NiAuCo3In (P-6m2)

NiAuCo3In was built from NiAuCu3In (P-6m2; itself made from Cu2In by substitution) by replacing Cu by Co.

r2SCAN: meta-GGA DFT (VASP), gave the structure
HSE06: hybrid DFT (VASP), at the r2SCAN geometry
PBEsol: plane-wave DFT (Quantum ESPRESSO), relaxed for itself
PBEsol+SOC: plane-wave DFT (VASP), at the r2SCAN geometry

Computing times, on virtual CPUs of a shared Intel Xeon server
Method | k-points | One run
r2SCAN (VASP) | 9×9×7 | not given
r2SCAN (GPAW) | 9×9×7 | 5.7 min on 8 CPUs
PBEsol (Quantum ESPRESSO) | 9×9×7 | not given
PBEsol+SOC (VASP) | 9×9×7 | not given
LAK (VASP) | 9×9×7 | not given
TM (VASP) | 9×9×7 | not given
HSE06 (VASP) | 8×8×6 | not given
One run is the wall time to compute the 6-atom cell from scratch, at fixed geometry with those k-points, plus any analysis of its bands, orbitals and charges, which differs between methods. HSE06 (VASP) takes its exact exchange from every second k-point along each axis.

A machine-learned potential finds that this structure, once disturbed, distorts and gains at least 79 meV per atom. r2SCAN tends to overstate a metal's moments. HSE06 tends to make a metal's bands too wide and its moments too large, so a GGA is often nearer to measurement. The density of states is a broadened average over interpolated bands, and can be 20% or more from the value at the Fermi level itself. The spins were started parallel, and another order may lie lower.

The crystal is hexagonal (P-6m2). Its primitive cell in extended XYZ format, in Å:
6
Lattice="4.3163 0 0 -2.1581 3.738 0 0 0 5.1557" pbc="T T T"
Ni 2.158 1.246 0
Co 0 0 3.823
Co 0 0 1.333
Co 0 2.492 2.578
In 0 2.492 0
Au 2.158 1.246 2.578

At 0 K, the machine-learned potential PET-OMat-S finds it unstable, with imaginary vibration at the zone centre (down to 47i cm⁻¹). In r2SCAN it is unstable against its elements.

Method | Formation energy (eV/atom) | Spin moment per atom (μB) | Volume per atom (Å³) | Density of states at E_F (states/eV per atom)
r2SCAN | 0.211 | 0.97 | 13.86 | 0.65
HSE06 | n/a | 1.03 | n/a | 0.30
PBEsol | 0.250 | 0.83 | 13.22 | 1.20
PBEsol+SOC | n/a | 0.81 | n/a | 1.35

It has no band gap in r2SCAN, and the states at the Fermi level are mainly Co d. It has none in HSE06 either.